Relaxed structures: V5Al3

In V5Al3, one V atom in 20 (next to 4 Al and 8 V) was replaced by Nb, Mo or W. All runs used one cell of 32 atoms, in which the atoms and the lattice relaxed.

V5Al3 (C2/m), relaxed in r2SCAN:
{"group": "C2/m", "cell": {"a": 5.2, "b": 5.2, "c": 8.629, "beta": 107.53}, "sites": [["Al", "2b", 0, 0.5, 0], ["Al", "4i", 0.2491, 0, 0.4981], ["V", "2a", 0, 0, 0], ["V", "8j", 0.124, 0.25, 0.748]]}

V5Al3 (C2/m), relaxed in PBEsol:
{"group": "C2/m", "cell": {"a": 5.174, "b": 5.174, "c": 8.575, "beta": 107.56}, "sites": [["Al", "2b", 0, 0.5, 0], ["Al", "4i", 0.2493, 0, 0.4986], ["V", "2a", 0, 0, 0], ["V", "8j", 0.1242, 0.25, 0.7487]]}

V5Al3 (C2/m), relaxed in HSE06:
{"group": "C2/m", "cell": {"a": 5.169, "b": 5.169, "c": 8.637, "beta": 107.4}, "sites": [["Al", "2b", 0, 0.5, 0], ["Al", "4i", 0.2487, 0, 0.4974], ["V", "2a", 0, 0, 0], ["V", "8j", 0.1236, 0.25, 0.7478]]}

Nb substituting for V (next to 4 Al and 8 V) in V5Al3 (C2/m), 1 in 20, relaxed in r2SCAN:
{"group": "C2/m", "cell": {"a": 10.445, "b": 10.445, "c": 8.662, "beta": 107.56}, "sites": [["Al", "4g", 0, 0.2558, 0], ["Al", "4i", 0.124, 0, 0.496], ["Al", "4i", 0.1247, 0.5, 0.4992], ["Al", "4i", 0.2443, 0.5, 0.0003], ["Al", "8j", 0.1254, 0.2501, 0.5014], ["Nb", "2a", 0, 0, 0], ["V", "2b", 0, 0.5, 0], ["V", "4e", 0.25, 0.25, 0], ["V", "8j", 0.0609, 0.3756, 0.7465], ["V", "8j", 0.0636, 0.1269, 0.7462], ["V", "8j", 0.188, 0.3758, 0.2541], ["V", "8j", 0.1904, 0.127, 0.2532]]}

Nb substituting for V (next to 4 Al and 8 V) in V5Al3 (C2/m), 1 in 20, relaxed in PBEsol:
{"group": "C2/m", "cell": {"a": 10.398, "b": 10.397, "c": 8.597, "beta": 107.6}, "sites": [["Al", "4g", 0, 0.2561, 0], ["Al", "4i", 0.1238, 0, 0.4956], ["Al", "4i", 0.1251, 0.5, 0.5002], ["Al", "4i", 0.244, 0.5, 0.0002], ["Al", "8j", 0.1252, 0.2499, 0.5007], ["Nb", "2a", 0, 0, 0], ["V", "2b", 0, 0.5, 0], ["V", "4e", 0.25, 0.25, 0], ["V", "8j", 0.0608, 0.3758, 0.7469], ["V", "8j", 0.0645, 0.1271, 0.7477], ["V", "8j", 0.1879, 0.3761, 0.2537], ["V", "8j", 0.1904, 0.1274, 0.2517]]}

Nb substituting for V (next to 4 Al and 8 V) in V5Al3 (C2/m), 1 in 20, relaxed in HSE06:
{"group": "C2/m", "cell": {"a": 10.383, "b": 10.381, "c": 8.676, "beta": 107.4}, "sites": [["Al", "4g", 0, 0.2554, 0], ["Al", "4i", 0.1242, 0.5, 0.4978], ["Al", "4i", 0.1243, 0, 0.4963], ["Al", "4i", 0.2447, 0.5, 0.0003], ["Al", "8j", 0.1256, 0.2502, 0.5024], ["Nb", "2a", 0, 0, 0], ["V", "2b", 0, 0.5, 0], ["V", "4e", 0.25, 0.25, 0], ["V", "8j", 0.0612, 0.3754, 0.7469], ["V", "8j", 0.0627, 0.1266, 0.7453], ["V", "8j", 0.1881, 0.3754, 0.2536], ["V", "8j", 0.1902, 0.1265, 0.2542]]}

Mo substituting for V (next to 4 Al and 8 V) in V5Al3 (C2/m), 1 in 20, relaxed in r2SCAN:
{"group": "C2/m", "cell": {"a": 10.416, "b": 10.416, "c": 8.645, "beta": 107.52}, "sites": [["Al", "4g", 0, 0.2527, 0], ["Al", "4i", 0.1244, 0, 0.4975], ["Al", "4i", 0.1246, 0.5, 0.4986], ["Al", "4i", 0.2474, 0.5, 0.0003], ["Al", "8j", 0.1254, 0.25, 0.5017], ["Mo", "2a", 0, 0, 0], ["V", "2b", 0, 0.5, 0], ["V", "4e", 0.25, 0.25, 0], ["V", "8j", 0.0619, 0.3752, 0.7475], ["V", "8j", 0.0628, 0.1261, 0.7467], ["V", "8j", 0.1883, 0.375, 0.2532], ["V", "8j", 0.1895, 0.126, 0.2526]]}

Mo substituting for V (next to 4 Al and 8 V) in V5Al3 (C2/m), 1 in 20, relaxed in PBEsol:
{"group": "C2/m", "cell": {"a": 10.367, "b": 10.366, "c": 8.585, "beta": 107.56}, "sites": [["Al", "4g", 0, 0.2528, 0], ["Al", "4i", 0.1244, 0, 0.4978], ["Al", "4i", 0.1248, 0.5, 0.4991], ["Al", "4i", 0.2473, 0.5, 0.0004], ["Al", "8j", 0.1253, 0.25, 0.501], ["Mo", "2a", 0, 0, 0], ["V", "2b", 0, 0.5, 0], ["V", "4e", 0.25, 0.25, 0], ["V", "8j", 0.0621, 0.3753, 0.7482], ["V", "8j", 0.0631, 0.1262, 0.7475], ["V", "8j", 0.1882, 0.3751, 0.2525], ["V", "8j", 0.1895, 0.1261, 0.2518]]}

Mo substituting for V (next to 4 Al and 8 V) in V5Al3 (C2/m), 1 in 20, relaxed in HSE06:
{"group": "C2/m", "cell": {"a": 10.341, "b": 10.341, "c": 8.662, "beta": 107.38}, "sites": [["Al", "4g", 0, 0.2528, 0], ["Al", "4i", 0.1242, 0, 0.4965], ["Al", "4i", 0.1245, 0.5, 0.4985], ["Al", "4i", 0.2472, 0.5, 0.0002], ["Al", "8j", 0.1258, 0.25, 0.503], ["Mo", "2a", 0, 0, 0], ["V", "2b", 0, 0.5, 0], ["V", "4e", 0.25, 0.25, 0], ["V", "8j", 0.0614, 0.3752, 0.7472], ["V", "8j", 0.0629, 0.1263, 0.7467], ["V", "8j", 0.1882, 0.3754, 0.2537], ["V", "8j", 0.1894, 0.1264, 0.2524]]}

W substituting for V (next to 4 Al and 8 V) in V5Al3 (C2/m), 1 in 20, relaxed in r2SCAN:
{"group": "C2/m", "cell": {"a": 10.422, "b": 10.422, "c": 8.639, "beta": 107.55}, "sites": [["Al", "4g", 0, 0.2532, 0], ["Al", "4i", 0.1244, 0, 0.4977], ["Al", "4i", 0.1247, 0.5, 0.4986], ["Al", "4i", 0.2469, 0.5, 0.0001], ["Al", "8j", 0.1254, 0.25, 0.5018], ["V", "2b", 0, 0.5, 0], ["V", "4e", 0.25, 0.25, 0], ["V", "8j", 0.0617, 0.3752, 0.7473], ["V", "8j", 0.0627, 0.1258, 0.7474], ["V", "8j", 0.1882, 0.3752, 0.2531], ["V", "8j", 0.1891, 0.1258, 0.2522], ["W", "2a", 0, 0, 0]]}

W substituting for V (next to 4 Al and 8 V) in V5Al3 (C2/m), 1 in 20, relaxed in PBEsol:
{"group": "C2/m", "cell": {"a": 10.373, "b": 10.373, "c": 8.582, "beta": 107.58}, "sites": [["Al", "4g", 0, 0.2534, 0], ["Al", "4i", 0.1244, 0, 0.498], ["Al", "4i", 0.1248, 0.5, 0.4992], ["Al", "4i", 0.2467, 0.5, 0.0003], ["Al", "8j", 0.1253, 0.25, 0.5011], ["V", "2b", 0, 0.5, 0], ["V", "4e", 0.25, 0.25, 0], ["V", "8j", 0.0618, 0.3753, 0.748], ["V", "8j", 0.063, 0.126, 0.7481], ["V", "8j", 0.1881, 0.3752, 0.2525], ["V", "8j", 0.1891, 0.1259, 0.2515], ["W", "2a", 0, 0, 0]]}

W substituting for V (next to 4 Al and 8 V) in V5Al3 (C2/m), 1 in 20, relaxed in HSE06:
{"group": "C2/m", "cell": {"a": 10.348, "b": 10.349, "c": 8.658, "beta": 107.41}, "sites": [["Al", "4g", 0, 0.2536, 0], ["Al", "4i", 0.1241, 0, 0.4967], ["Al", "4i", 0.1246, 0.5, 0.4984], ["Al", "4i", 0.2463, 0.5, 0], ["Al", "8j", 0.1258, 0.25, 0.503], ["V", "2b", 0, 0.5, 0], ["V", "4e", 0.25, 0.25, 0], ["V", "8j", 0.0612, 0.3752, 0.7469], ["V", "8j", 0.0628, 0.126, 0.7475], ["V", "8j", 0.1881, 0.3755, 0.2536], ["V", "8j", 0.189, 0.1261, 0.252], ["W", "2a", 0, 0, 0]]}
